Relaxed structures: W2MoGeSi5

A uniaxial stress strained W2MoGeSi5 along [010]. Positive strain is tensile. Indices refer to the conventional cell of the ordered crystal (Cm). The atoms and the rest of the lattice relaxed, so that the only stress is the imposed one.

W2MoGeSi5 (Cm), relaxed in PBE (VASP):
{"group": "Cm", "cell": {"a": 12.141, "b": 4.592, "c": 4.581, "beta": 100.75}, "sites": [["Ge", "2a", 0.2231, 0, 0.1115], ["Mo", "2a", 0.3355, 0, 0.6665], ["Si", "2a", 0.0544, 0.5, 0.7815], ["Si", "2a", 0.1091, 0, 0.5509], ["Si", "2a", 0.2794, 0.5, 0.8823], ["Si", "2a", 0.3877, 0.5, 0.4464], ["Si", "2a", 0.4471, 0, 0.2228], ["W", "2a", 0.1659, 0.5, 0.339], ["W", "2a", 0.4978, 0.5, 0.9992]]}

W2MoGeSi5 (Cm), -1% uniaxial strain along [010], relaxed in PBE (VASP):
{"group": "Cm", "cell": {"a": 12.159, "b": 4.546, "c": 4.589, "beta": 100.77}, "sites": [["Ge", "2a", 0.2768, 0.5, 0.8887], ["Mo", "2a", 0.1645, 0.5, 0.3337], ["Si", "2a", 0.0529, 0.5, 0.7769], ["Si", "2a", 0.1123, 0, 0.5538], ["Si", "2a", 0.2206, 0, 0.1179], ["Si", "2a", 0.391, 0.5, 0.449], ["Si", "2a", 0.4455, 0, 0.2186], ["W", "2a", 0.0022, 0, 0.0008], ["W", "2a", 0.3342, 0, 0.6607]]}

W2MoGeSi5 (Cm), -2% uniaxial strain along [010], relaxed in PBE (VASP):
{"group": "Cm", "cell": {"a": 12.178, "b": 4.5, "c": 4.597, "beta": 100.81}, "sites": [["Ge", "2a", 0.2767, 0.5, 0.8889], ["Mo", "2a", 0.1645, 0.5, 0.3339], ["Si", "2a", 0.0529, 0.5, 0.7765], ["Si", "2a", 0.1122, 0, 0.5541], ["Si", "2a", 0.2206, 0, 0.118], ["Si", "2a", 0.3911, 0.5, 0.4488], ["Si", "2a", 0.4455, 0, 0.2188], ["W", "2a", 0.0021, 0, 0.0007], ["W", "2a", 0.3343, 0, 0.6603]]}

W2MoGeSi5 (Cm), -3% uniaxial strain along [010], relaxed in PBE (VASP):
{"group": "Cm", "cell": {"a": 12.198, "b": 4.454, "c": 4.606, "beta": 100.87}, "sites": [["Ge", "2a", 0.2766, 0.5, 0.8892], ["Mo", "2a", 0.1645, 0.5, 0.3342], ["Si", "2a", 0.0529, 0.5, 0.776], ["Si", "2a", 0.1122, 0, 0.5544], ["Si", "2a", 0.2206, 0, 0.1181], ["Si", "2a", 0.3913, 0.5, 0.4485], ["Si", "2a", 0.4455, 0, 0.2191], ["W", "2a", 0.0021, 0, 0.0007], ["W", "2a", 0.3344, 0, 0.6598]]}

W2MoGeSi5 (Cm), -3% uniaxial strain along [010], other dimensions held, relaxed in PBE (VASP):
{"group": "Cm", "cell": {"a": 12.141, "b": 4.454, "c": 4.581, "beta": 100.75}, "sites": [["Ge", "2a", 0.2766, 0.5, 0.8893], ["Mo", "2a", 0.1645, 0.5, 0.3341], ["Si", "2a", 0.053, 0.5, 0.7759], ["Si", "2a", 0.1121, 0, 0.5545], ["Si", "2a", 0.2207, 0, 0.1177], ["Si", "2a", 0.3912, 0.5, 0.4482], ["Si", "2a", 0.4454, 0, 0.2193], ["W", "2a", 0.0021, 0, 0.0007], ["W", "2a", 0.3343, 0, 0.6603]]}
